Relaxed structures: KPuCO5

In KPuCO5, every K atom was replaced by Na, Rb or Cs. Each began in the structure of KPuCO5, and the atoms and the lattice relaxed within its symmetry.

KPuCO5 (P63/mmc), spin-polarized, relaxed in LDA+U:
{"group": "P6_3/mmc", "cell": {"a": 5.007, "c": 9.389}, "sites": [["C", "2d", "1/3", "2/3", 0.75], ["K", "2a", 0, 0, 0], ["O", "4f", "1/3", "2/3", 0.0595], ["O", "6h", 0.1859, 0.3718, 0.75], ["Pu", "2c", "1/3", "2/3", 0.25]]}

KPuCO5 (P63/mmc), spin-polarized, relaxed in r2SCAN:
{"group": "P6_3/mmc", "cell": {"a": 5.092, "c": 9.939}, "sites": [["C", "2d", "1/3", "2/3", 0.75], ["K", "2a", 0, 0, 0], ["O", "4f", "1/3", "2/3", 0.0691], ["O", "6h", 0.1878, 0.3756, 0.75], ["Pu", "2c", "1/3", "2/3", 0.25]]}

NaPuCO5 (P63/mmc), spin-polarized, unstable to distortion according to a learned potential, relaxed in LDA+U:
{"group": "P6_3/mmc", "cell": {"a": 4.965, "c": 8.882}, "sites": [["C", "2d", "1/3", "2/3", 0.75], ["Na", "2a", 0, 0, 0], ["O", "4f", "1/3", "2/3", 0.0487], ["O", "6h", 0.1846, 0.3692, 0.75], ["Pu", "2c", "1/3", "2/3", 0.25]]}

NaPuCO5 (P63/mmc), spin-polarized, unstable to distortion according to a learned potential, relaxed in r2SCAN:
{"group": "P6_3/mmc", "cell": {"a": 5.049, "c": 9.235}, "sites": [["C", "2d", "1/3", "2/3", 0.75], ["Na", "2a", 0, 0, 0], ["O", "4f", "1/3", "2/3", 0.0555], ["O", "6h", 0.1865, 0.373, 0.75], ["Pu", "2c", "1/3", "2/3", 0.25]]}

RbPuCO5 (P63/mmc), spin-polarized, relaxed in LDA+U (doubtful: it relaxed to a cell whose proportions differ from the given one's by over 8%):
{"group": "P6_3/mmc", "cell": {"a": 5.023, "c": 10.067}, "sites": [["C", "2d", "1/3", "2/3", 0.75], ["O", "4f", "1/3", "2/3", 0.0722], ["O", "6h", 0.1864, 0.3727, 0.75], ["Pu", "2c", "1/3", "2/3", 0.25], ["Rb", "2a", 0, 0, 0]]}

RbPuCO5 (P63/mmc), spin-polarized, relaxed in r2SCAN:
{"group": "P6_3/mmc", "cell": {"a": 5.106, "c": 10.742}, "sites": [["C", "2d", "1/3", "2/3", 0.75], ["O", "4f", "1/3", "2/3", 0.0825], ["O", "6h", 0.1882, 0.3764, 0.75], ["Pu", "2c", "1/3", "2/3", 0.25], ["Rb", "2a", 0, 0, 0]]}

CsPuCO5 (P63/mmc), spin-polarized, relaxed in LDA+U:
{"group": "P6_3/mmc", "cell": {"a": 5.027, "c": 11.307}, "sites": [["C", "2d", "1/3", "2/3", 0.75], ["Cs", "2a", 0, 0, 0], ["O", "4f", "1/3", "2/3", 0.0914], ["O", "6h", 0.1864, 0.3729, 0.75], ["Pu", "2c", "1/3", "2/3", 0.25]]}

CsPuCO5 (P63/mmc), spin-polarized, relaxed in r2SCAN:
{"group": "P6_3/mmc", "cell": {"a": 5.115, "c": 11.994}, "sites": [["C", "2d", "1/3", "2/3", 0.75], ["Cs", "2a", 0, 0, 0], ["O", "4f", "1/3", "2/3", 0.0996], ["O", "6h", 0.1884, 0.3768, 0.75], ["Pu", "2c", "1/3", "2/3", 0.25]]}
